Relaxed structures: InAuAl2P4

One point defect at a time was put into InAuAl2P4: P vacancy (next to 2 Al and 2 Au); P-on-Au antisite. The perfect cell has 32 atoms. Its lattice was held, and the atoms relaxed.

InAuAl2P4 (Pmm2), relaxed in PBEsol (VASP):
{"group": "Pmm2", "cell": {"a": 3.89, "b": 7.614, "c": 5.835}, "sites": [["Al", "2g", 0, 0.2555, 0.9999], ["Au", "1d", 0.5, 0.5, 0.4878], ["In", "1c", 0.5, 0, 0.5008], ["P", "1a", 0, 0, 0.2288], ["P", "1b", 0, 0.5, 0.2474], ["P", "2h", 0.5, 0.2656, 0.7677]]}

A neutral P vacancy (next to 2 Al and 2 Au) in InAuAl2P4 (Pmm2), 32-atom cell, relaxed in PBEsol (VASP):
{"group": "Fmm2", "cell": {"a": 15.228, "b": 15.561, "c": 11.67}, "sites": [["Al", "8d", 0.1279, 0, 0.2617], ["Al", "8d", 0.1515, 0, 0.769], ["Al", "16e", 0.1215, 0.2456, 0.2474], ["Au", "8c", 0, 0.0998, 0.0069], ["Au", "8c", 0, 0.1671, 0.4812], ["In", "16e", 0.2435, 0.129, 0.9974], ["P", "4a", 0, 0, 0.1536], ["P", "8b", 0.25, 0.25, 0.1362], ["P", "8c", 0, 0.2295, 0.1255], ["P", "8d", 0.2439, 0, 0.1269], ["P", "16e", 0.1122, 0.1263, 0.8602], ["P", "16e", 0.1227, 0.1256, 0.3712]]}

A neutral P-on-Au antisite in InAuAl2P4 (Pmm2), 32-atom cell, relaxed in PBEsol (VASP):
{"group": "Fmm2", "cell": {"a": 15.228, "b": 15.561, "c": 11.67}, "sites": [["Al", "16e", 0.1183, 0.1266, 0.1312], ["Al", "16e", 0.1234, 0.1217, 0.6184], ["Au", "4a", 0, 0, 0.8775], ["Au", "8c", 0, 0.244, 0.883], ["In", "8b", 0.25, 0.25, 0.371], ["In", "8d", 0.2425, 0, 0.8796], ["P", "4a", 0, 0, 0.3779], ["P", "8c", 0, 0.1206, 0.0044], ["P", "8c", 0, 0.1216, 0.4863], ["P", "8d", 0.1157, 0, 0.2587], ["P", "8d", 0.119, 0, 0.7375], ["P", "16e", 0.1149, 0.2456, 0.7386], ["P", "16e", 0.2454, 0.1258, 0.0127]]}
